Relaxed structures: Ta2Ru

Films of Ta2Ru with (001) faces were cut to different thicknesses. Each has the bulk's composition, and bare surfaces. The in-plane lattice was held at the bulk's, and all atoms relaxed.

Ta2Ru (I4/mmm), relaxed in r2SCAN:
{"group": "I4/mmm", "cell": {"a": 3.181, "c": 9.761}, "sites": [["Ru", "2a", 0, 0, 0], ["Ta", "4e", 0, 0, 0.3371]]}

Ta2Ru (I4/mmm), relaxed in PBEsol:
{"group": "I4/mmm", "cell": {"a": 3.174, "c": 9.653}, "sites": [["Ru", "2a", 0, 0, 0], ["Ta", "4e", 0, 0, 0.3374]]}

Ta2Ru (I4/mmm), relaxed in r2SCAN+SOC:
{"group": "I4/mmm", "cell": {"a": 3.177, "c": 9.781}, "sites": [["Ru", "2a", 0, 0, 0], ["Ta", "4e", 0, 0, 0.3372]]}

The (001) surface of Ta2Ru (I4/mmm), 4.8 Å film, relaxed in r2SCAN:
3
Lattice="3.1814 0 0 0 3.1814 0 0 0 16.1466" pbc="T T F"
Ta 0 0 6.718
Ru 1.591 1.591 8.073
Ta 0 0 9.428

The (001) surface of Ta2Ru (I4/mmm), 4.8 Å film, relaxed in PBEsol:
3
Lattice="3.1738 0 0 0 3.1738 0 0 0 16.1466" pbc="T T F"
Ta 0 0 6.722
Ru 1.587 1.587 8.073
Ta 0 0 9.425

The (001) surface of Ta2Ru (I4/mmm), 4.8 Å film, relaxed in r2SCAN+SOC:
3
Lattice="3.1768 0 0 0 3.1768 0 0 0 16.1466" pbc="T T F"
Ta 0 0 6.709
Ru 1.588 1.588 8.073
Ta 0 0 9.438

The (001) surface of Ta2Ru (I4/mmm), 9.7 Å film, relaxed in r2SCAN:
6
Lattice="3.1814 0 0 0 3.1814 0 0 0 20.9732" pbc="T T F"
Ta 0 0 6.585
Ru 1.591 1.591 7.992
Ta 0 0 9.581
Ta 1.591 1.591 11.392
Ru 0 0 12.982
Ta 1.591 1.591 14.388

The (001) surface of Ta2Ru (I4/mmm), 9.7 Å film, relaxed in PBEsol:
6
Lattice="3.1738 0 0 0 3.1738 0 0 0 20.9732" pbc="T T F"
Ta 0 0 6.626
Ru 1.587 1.587 8.017
Ta 0 0 9.588
Ta 1.587 1.587 11.385
Ru 0 0 12.956
Ta 1.587 1.587 14.348

The (001) surface of Ta2Ru (I4/mmm), 9.7 Å film, relaxed in r2SCAN+SOC:
6
Lattice="3.1768 0 0 0 3.1768 0 0 0 20.9732" pbc="T T F"
Ta 0 0 6.571
Ru 1.588 1.588 7.985
Ta 0 0 9.581
Ta 1.588 1.588 11.392
Ru 0 0 12.988
Ta 1.588 1.588 14.403

The (001) surface of Ta2Ru (I4/mmm), 14.5 Å film, relaxed in r2SCAN:
9
Lattice="3.1814 0 0 0 3.1814 0 0 0 25.7997" pbc="T T F"
Ta 0 0 6.548
Ru 1.591 1.591 7.969
Ta 0 0 9.554
Ta 1.591 1.591 11.313
Ru 0 0 12.9
Ta 1.591 1.591 14.487
Ta 0 0 16.245
Ru 1.591 1.591 17.831
Ta 0 0 19.252

The (001) surface of Ta2Ru (I4/mmm), 14.5 Å film, relaxed in PBEsol:
9
Lattice="3.1738 0 0 0 3.1738 0 0 0 25.7997" pbc="T T F"
Ta 0 0 6.616
Ru 1.587 1.587 8.021
Ta 0 0 9.595
Ta 1.587 1.587 11.336
Ru 0 0 12.9
Ta 1.587 1.587 14.464
Ta 0 0 16.205
Ru 1.587 1.587 17.779
Ta 0 0 19.183

The (001) surface of Ta2Ru (I4/mmm), 14.5 Å film, relaxed in r2SCAN+SOC:
9
Lattice="3.1768 0 0 0 3.1768 0 0 0 25.7997" pbc="T T F"
Ta 0 0 6.534
Ru 1.588 1.588 7.957
Ta 0 0 9.552
Ta 1.588 1.588 11.311
Ru 0 0 12.9
Ta 1.588 1.588 14.489
Ta 0 0 16.247
Ru 1.588 1.588 17.843
Ta 0 0 19.266

The (001) surface of Ta2Ru (I4/mmm), 19.3 Å film, relaxed in r2SCAN:
12
Lattice="3.1814 0 0 0 3.1814 0 0 0 30.6262" pbc="T T F"
Ta 0 0 6.522
Ru 1.591 1.591 7.942
Ta 0 0 9.526
Ta 1.591 1.591 11.288
Ru 0 0 12.869
Ta 1.591 1.591 14.463
Ta 0 0 16.163
Ru 1.591 1.591 17.757
Ta 0 0 19.339
Ta 1.591 1.591 21.1
Ru 0 0 22.684
Ta 1.591 1.591 24.105

The (001) surface of Ta2Ru (I4/mmm), 19.3 Å film, relaxed in PBEsol:
12
Lattice="3.1738 0 0 0 3.1738 0 0 0 30.6262" pbc="T T F"
Ta 0 0 6.61
Ru 1.587 1.587 8.016
Ta 0 0 9.585
Ta 1.587 1.587 11.333
Ru 0 0 12.896
Ta 1.587 1.587 14.469
Ta 0 0 16.157
Ru 1.587 1.587 17.73
Ta 0 0 19.293
Ta 1.587 1.587 21.041
Ru 0 0 22.61
Ta 1.587 1.587 24.016

The (001) surface of Ta2Ru (I4/mmm), 19.3 Å film, relaxed in r2SCAN+SOC:
12
Lattice="3.1768 0 0 0 3.1768 0 0 0 30.6262" pbc="T T F"
Ta 0 0 6.499
Ru 1.588 1.588 7.924
Ta 0 0 9.518
Ta 1.588 1.588 11.279
Ru 0 0 12.864
Ta 1.588 1.588 14.46
Ta 0 0 16.167
Ru 1.588 1.588 17.762
Ta 0 0 19.347
Ta 1.588 1.588 21.108
Ru 0 0 22.702
Ta 1.588 1.588 24.127
